Relaxed structures: In7GaAs4Sb4

In In7GaAs4Sb4, one As atom in 8 (site 4 of 4) was replaced by P, Se or Te. All runs used one cell of 32 atoms, in which the atoms and the lattice relaxed.

In7GaAs4Sb4 (Pm), relaxed in r2SCAN+D3(BJ)-ATM:
{"group": "Pm", "cell": {"a": 7.675, "b": 4.417, "c": 14.688, "beta": 100.03}, "sites": [["As", "1a", 0.3119, 0, 0.9328], ["As", "1a", 0.5662, 0, 0.6912], ["As", "1a", 0.8269, 0, 0.448], ["As", "1b", 0.8086, 0.5, 0.9327], ["Ga", "1b", 0.9894, 0.5, 0.4986], ["In", "1a", 0.2605, 0, 0.7493], ["In", "1a", 0.5154, 0, 0.5084], ["In", "1a", 0.7562, 0, 0.2646], ["In", "1a", 0.9946, 0, 0.987], ["In", "1b", 0.2506, 0.5, 0.2509], ["In", "1b", 0.4976, 0.5, 0.9915], ["In", "1b", 0.7397, 0.5, 0.7514], ["Sb", "1a", 0.0556, 0, 0.1817], ["Sb", "1b", 0.0564, 0.5, 0.681], ["Sb", "1b", 0.3032, 0.5, 0.4438], ["Sb", "1b", 0.5671, 0.5, 0.1872]]}

P substituting for As (site 4 of 4) in In7GaAs4Sb4 (Pm), 1 in 8, relaxed in r2SCAN:
32
Lattice="0 -8.8515 0 -7.6909 -4.4257 -0.0003 2.5631 -4.4257 -14.493" pbc="T T T"
In -1.285 -11.065 -14.369
In -1.285 -6.638 -14.369
In -5.119 -13.277 -14.283
In -5.12 -8.851 -14.307
As -3.824 -15.498 -13.501
As -0.008 -13.277 -13.515
As -3.824 -11.057 -13.501
As -0.016 -8.851 -13.502
In -0.087 -13.277 -10.852
In -3.742 -11.02 -10.868
In -3.742 -6.683 -10.868
In -0.134 -8.851 -10.837
As -2.59 -13.277 -10.022
P -2.582 -8.851 -10.021
Sb 1.31 -11.06 -9.874
Sb 1.31 -6.643 -9.874
In -2.658 -13.277 -7.372
In -2.655 -8.851 -7.435
Ga -6.334 -11.061 -7.231
Ga -6.334 -6.642 -7.231
As -5.211 -13.277 -6.496
As -5.199 -8.851 -6.507
Sb -1.199 -11.057 -6.443
Sb -1.199 -6.646 -6.443
In -5.137 -13.277 -3.837
In -5.133 -8.851 -3.842
In -1.285 -11.064 -3.642
In -1.285 -6.639 -3.642
Sb -3.881 -11.065 -2.714
Sb -3.881 -6.638 -2.714
Sb 0.038 -8.851 -2.636
Sb 0.04 -4.426 -2.628

P substituting for As (site 4 of 4) in In7GaAs4Sb4 (Pm), 1 in 8, relaxed in PBEsol:
32
Lattice="0 -8.8041 0 -7.6625 -4.402 -0.0019 2.5506 -4.402 -14.42" pbc="T T T"
In -1.283 -11.006 -14.29
In -1.283 -6.603 -14.29
In -5.105 -13.206 -14.212
In -5.106 -8.804 -14.236
As -3.814 -15.415 -13.436
As -0.009 -13.206 -13.444
As -3.814 -10.998 -13.436
As -0.018 -8.804 -13.431
In -0.087 -13.206 -10.792
In -3.733 -10.959 -10.812
In -0.137 -8.804 -10.777
In -3.733 -6.649 -10.812
As -2.582 -13.206 -9.973
P -2.574 -8.804 -9.972
Sb 1.304 -11 -9.819
Sb 1.304 -6.608 -9.819
In -2.646 -8.804 -7.4
In -2.649 -13.206 -7.334
Ga -6.304 -11.002 -7.184
Ga -6.304 -6.606 -7.184
As -5.19 -13.206 -6.476
As -5.178 -8.804 -6.487
Sb -1.193 -10.997 -6.417
Sb -1.193 -6.612 -6.417
In -5.118 -13.206 -3.832
In -5.114 -8.804 -3.837
In -1.29 -11.004 -3.631
In -1.29 -6.604 -3.631
Sb -3.871 -11.005 -2.694
Sb -3.871 -6.603 -2.694
Sb 0.042 -8.804 -2.626
Sb 0.043 -4.402 -2.618

P substituting for As (site 4 of 4) in In7GaAs4Sb4 (Pm), 1 in 8, relaxed in r2SCAN+D3(BJ)-ATM:
32
Lattice="0 -8.813 0 -7.6586 -4.4065 -0.0004 2.5522 -4.4065 -14.4344" pbc="T T T"
In -1.28 -11.017 -14.311
In -1.28 -6.61 -14.311
In -5.098 -13.22 -14.224
In -5.098 -8.813 -14.247
As -0.008 -13.22 -13.461
As -3.808 -15.43 -13.446
As -3.808 -11.009 -13.446
As -0.016 -8.813 -13.448
In -0.086 -13.22 -10.808
In -3.726 -10.972 -10.824
In -0.133 -8.813 -10.794
In -3.726 -6.654 -10.824
As -2.58 -13.22 -9.981
P -2.571 -8.813 -9.98
Sb 1.305 -11.012 -9.833
Sb 1.305 -6.614 -9.833
In -2.645 -8.813 -7.404
In -2.648 -13.22 -7.341
Ga -6.306 -11.013 -7.2
Ga -6.306 -6.613 -7.2
As -5.191 -13.22 -6.472
As -5.178 -8.813 -6.483
Sb -1.193 -11.008 -6.418
Sb -1.193 -6.618 -6.418
In -5.116 -13.22 -3.825
In -5.112 -8.813 -3.83
In -1.28 -11.016 -3.628
In -1.28 -6.61 -3.628
Sb -3.866 -11.017 -2.702
Sb -3.866 -6.609 -2.702
Sb 0.039 -8.813 -2.622
Sb 0.041 -4.407 -2.615

Se substituting for As (site 4 of 4) in In7GaAs4Sb4 (Pm), 1 in 8, relaxed in r2SCAN:
32
Lattice="0 -8.9736 0 -7.7114 -4.4868 0.0091 2.5877 -4.4868 -14.4886" pbc="T T T"
In -1.266 -11.223 -14.366
In -1.266 -6.724 -14.366
In -5.111 -13.46 -14.292
In -5.119 -8.974 -14.29
As 0.001 -13.46 -13.55
As -3.821 -15.711 -13.526
As -3.821 -11.21 -13.526
As -0.007 -8.974 -13.548
In -3.813 -15.611 -10.903
In -0.061 -13.46 -10.903
In -3.813 -11.31 -10.903
In 0.032 -8.974 -10.901
As -2.549 -13.46 -9.989
Se -2.58 -8.974 -10.02
Sb 1.298 -11.242 -9.838
Sb 1.298 -6.705 -9.838
In -2.674 -13.46 -7.324
Ga -6.296 -11.23 -7.165
In -2.664 -8.974 -7.236
Ga -6.296 -6.717 -7.165
As -5.23 -13.46 -6.477
As -5.244 -8.974 -6.491
Sb -1.178 -11.232 -6.447
Sb -1.178 -6.716 -6.447
In -5.139 -13.46 -3.812
In -5.14 -8.974 -3.818
In -1.282 -11.211 -3.631
In -1.282 -6.736 -3.631
Sb -3.895 -11.216 -2.718
Sb -3.895 -6.731 -2.718
Sb 0.036 -8.974 -2.642
Sb 0.029 -4.487 -2.649

Se substituting for As (site 4 of 4) in In7GaAs4Sb4 (Pm), 1 in 8, relaxed in PBEsol:
32
Lattice="0 -8.9092 0 -7.6873 -4.4546 0.0101 2.5816 -4.4546 -14.4324" pbc="T T T"
In -1.262 -11.141 -14.309
In -1.262 -6.677 -14.309
In -5.096 -13.364 -14.234
In -5.101 -8.909 -14.235
As -3.805 -15.598 -13.477
As 0.006 -13.364 -13.502
As -3.805 -11.13 -13.477
As -0.002 -8.909 -13.499
In -3.8 -15.502 -10.86
In -0.059 -13.364 -10.865
In -3.8 -11.225 -10.86
In 0.028 -8.909 -10.86
Se -2.568 -8.909 -9.98
As -2.535 -13.364 -9.947
Sb 1.297 -11.162 -9.8
Sb 1.297 -6.656 -9.8
In -2.662 -13.364 -7.296
In -2.652 -8.909 -7.221
Ga -6.289 -11.148 -7.138
Ga -6.289 -6.67 -7.138
As -5.206 -13.364 -6.451
As -5.22 -8.909 -6.465
Sb -1.176 -11.151 -6.413
Sb -1.176 -6.668 -6.413
In -5.122 -13.364 -3.797
In -5.123 -8.909 -3.805
In -1.28 -11.131 -3.61
In -1.28 -6.687 -3.61
Sb -3.883 -11.135 -2.703
Sb -3.883 -6.684 -2.703
Sb 0.042 -8.909 -2.63
Sb 0.037 -4.455 -2.636

Se substituting for As (site 4 of 4) in In7GaAs4Sb4 (Pm), 1 in 8, relaxed in r2SCAN+D3(BJ)-ATM:
32
Lattice="0 -8.9373 0 -7.6771 -4.4686 0.0106 2.579 -4.4686 -14.4254" pbc="T T T"
In -1.258 -11.177 -14.303
In -1.258 -6.697 -14.303
In -5.085 -13.406 -14.225
In -5.092 -8.937 -14.224
As -3.801 -15.647 -13.466
As 0.004 -13.406 -13.493
As -3.801 -11.164 -13.466
As -0.004 -8.937 -13.49
In -3.793 -15.548 -10.852
In -0.058 -13.406 -10.857
In -3.793 -11.264 -10.852
In 0.034 -8.937 -10.852
Se -2.567 -8.937 -9.976
As -2.535 -13.406 -9.943
Sb 1.294 -11.197 -9.793
Sb 1.294 -6.678 -9.793
In -2.662 -13.406 -7.289
In -2.652 -8.937 -7.205
Ga -6.265 -11.185 -7.129
Ga -6.265 -6.69 -7.129
As -5.207 -13.406 -6.45
As -5.221 -8.937 -6.465
Sb -1.171 -11.186 -6.42
Sb -1.171 -6.689 -6.42
In -5.116 -13.406 -3.798
In -5.117 -8.937 -3.803
In -1.276 -11.165 -3.615
In -1.276 -6.709 -3.615
Sb -3.879 -11.171 -2.705
Sb -3.879 -6.704 -2.705
Sb 0.037 -8.937 -2.628
Sb 0.03 -4.469 -2.636

Te substituting for As (site 4 of 4) in In7GaAs4Sb4 (Pm), 1 in 8, relaxed in r2SCAN:
32
Lattice="0 -9.0209 0 -7.7296 -4.5105 0.0059 2.5876 -4.5105 -14.554" pbc="T T T"
In -5.131 -13.531 -14.409
In -1.269 -11.284 -14.44
In -5.141 -9.021 -14.37
In -1.269 -6.758 -14.44
As -3.845 -15.78 -13.629
As -0.006 -13.531 -13.614
As -3.845 -11.283 -13.629
As 0.002 -9.021 -13.64
In -3.882 -15.612 -11.012
In -0.061 -13.531 -10.961
In -3.882 -11.45 -11.012
In 0.132 -9.021 -10.999
As -2.562 -13.531 -10.032
Te -2.594 -9.021 -10.045
Sb 1.293 -11.304 -9.867
Sb 1.293 -6.738 -9.867
In -2.692 -13.531 -7.348
Ga -6.287 -11.296 -7.177
Ga -6.287 -6.746 -7.177
In -2.682 -9.021 -7.109
As -5.25 -13.531 -6.496
Sb -1.171 -11.305 -6.463
As -5.285 -9.021 -6.489
Sb -1.171 -6.737 -6.463
In -5.15 -13.531 -3.824
In -5.16 -9.021 -3.819
In -1.285 -11.275 -3.647
In -1.285 -6.767 -3.647
Sb -3.906 -11.275 -2.732
Sb 0.028 -9.021 -2.662
Sb -3.906 -6.767 -2.732
Sb 0.02 -4.51 -2.675

Te substituting for As (site 4 of 4) in In7GaAs4Sb4 (Pm), 1 in 8, relaxed in PBEsol:
32
Lattice="0 -8.9248 0 -7.7232 -4.4624 0.0127 2.5984 -4.4624 -14.5179" pbc="T T T"
In -5.117 -13.387 -14.359
In -1.263 -11.166 -14.398
In -1.263 -6.683 -14.398
In -5.132 -8.925 -14.331
As -3.826 -15.617 -13.594
As 0.014 -13.387 -13.581
As -3.826 -11.158 -13.594
As 0.019 -8.925 -13.608
In -3.863 -15.453 -10.984
In -3.863 -11.322 -10.984
In 0.145 -8.925 -10.974
In -0.06 -13.387 -10.941
As -2.542 -13.387 -10.003
Te -2.564 -8.925 -10.01
Sb 1.313 -11.193 -9.848
Sb 1.313 -6.657 -9.848
In -2.688 -13.387 -7.343
Ga -6.315 -11.18 -7.169
Ga -6.315 -6.67 -7.169
In -2.67 -8.925 -7.101
As -5.223 -13.387 -6.466
As -5.263 -8.925 -6.466
Sb -1.172 -11.193 -6.429
Sb -1.172 -6.656 -6.429
In -5.147 -13.387 -3.804
In -5.155 -8.925 -3.802
In -1.286 -11.155 -3.625
In -1.286 -6.695 -3.625
Sb -3.895 -11.156 -2.715
Sb 0.04 -8.925 -2.651
Sb -3.895 -6.694 -2.715
Sb 0.034 -4.462 -2.659

Te substituting for As (site 4 of 4) in In7GaAs4Sb4 (Pm), 1 in 8, relaxed in r2SCAN+D3(BJ)-ATM:
32
Lattice="0 -8.9832 0 -7.6933 -4.4916 0.0077 2.579 -4.4916 -14.4866" pbc="T T T"
In -1.26 -11.237 -14.372
In -1.26 -6.73 -14.372
In -5.103 -13.475 -14.338
In -5.112 -8.983 -14.3
As -3.823 -15.715 -13.565
As -0.002 -13.475 -13.552
As -3.823 -11.235 -13.565
As 0.005 -8.983 -13.578
In -3.861 -15.547 -10.958
In -3.861 -11.402 -10.958
In -0.058 -13.475 -10.91
In 0.134 -8.983 -10.947
As -2.547 -13.475 -9.983
Te -2.58 -8.983 -9.997
Sb 1.289 -11.258 -9.818
Sb 1.289 -6.708 -9.818
In -2.679 -13.475 -7.311
Ga -6.253 -11.249 -7.138
In -2.669 -8.983 -7.076
Ga -6.253 -6.718 -7.138
As -5.226 -13.475 -6.467
As -5.261 -8.983 -6.461
Sb -1.162 -11.258 -6.435
Sb -1.162 -6.708 -6.435
In -5.125 -13.475 -3.807
In -5.137 -8.983 -3.803
In -1.278 -11.227 -3.632
In -1.278 -6.739 -3.632
Sb -3.888 -11.227 -2.719
Sb -3.888 -6.739 -2.719
Sb 0.02 -4.492 -2.661
Sb 0.029 -8.983 -2.648
